Computed properties of TiMo2Ge2 (P4/mbm)

This crystal was modelled from TiTa2Ge2 (P4/mbm) by replacing Ta by Mo.

How was it computed?
VASP relaxed the cell in r2SCAN, with PBE PAW potentials (Ti_sv, Ge_d, Mo_sv), a 500 eV cutoff, Gaussian smearing of 0.1 eV. That geometry also served for TM (VASP). A copy was also relaxed with PBEsol (Quantum ESPRESSO) and the machine-learned potential PET-MAD-S 1.6.

Computing times, on virtual CPUs of a shared Intel Xeon server
Method | k-points | One run
r2SCAN (VASP) | 5×5×9 | not given
r2SCAN (GPAW) | 5×5×9 | 1.9 min on 6 CPUs
PBEsol (Quantum ESPRESSO) | 5×5×9 | not given
TM (VASP) | 5×5×9 | not given
PET-MAD-S 1.6 | n/a | under 1 s on 1 CPU
One run is the wall time to compute the 10-atom cell from scratch, at fixed geometry with those k-points, plus any analysis of its bands, orbitals and charges, which differs between methods.

A machine-learned potential finds that this structure, once disturbed, distorts and gains at least 12 meV per atom. TM is Tao and Mo's meta-GGA, which comes from an expansion of the density matrix. The density of states is a broadened average over interpolated bands, and can be 20% or more from the value at the Fermi level itself.

Where are the atoms?
data_TiMo2Ge2
_symmetry_space_group_name_H-M 'P4/mbm'
_symmetry_Int_Tables_number 127
_cell_length_a 6.827
_cell_length_b 6.827
_cell_length_c 3.319
_cell_angle_alpha 90
_cell_angle_beta 90
_cell_angle_gamma 90
loop_
_atom_site_label
_atom_site_fract_x
_atom_site_fract_y
_atom_site_fract_z
Ti1 0 0 0
Ge1 0.1408 0.3592 0
Mo1 0.3441 0.1559 0.5

What does the calculation predict?
Formation energy (eV/atom): r2SCAN gives −0.213, PBEsol gives −0.266, PET-MAD-S 1.6 gives −0.224
Volume per atom (Å³): r2SCAN gives 15.47, PBEsol gives 15.17, PET-MAD-S 1.6 gives 15.29
Density of states at E_F (states/eV per atom): r2SCAN gives 0.70, PBEsol gives 0.76, TM gives 0.76

It has no band gap in r2SCAN, and the states at the Fermi level are mainly Mo d and Ti d.

What is known of its stability?
At 0 K, PET-MAD-S 1.6 finds it unstable, with imaginary vibration at the zone centre (down to 78i cm⁻¹).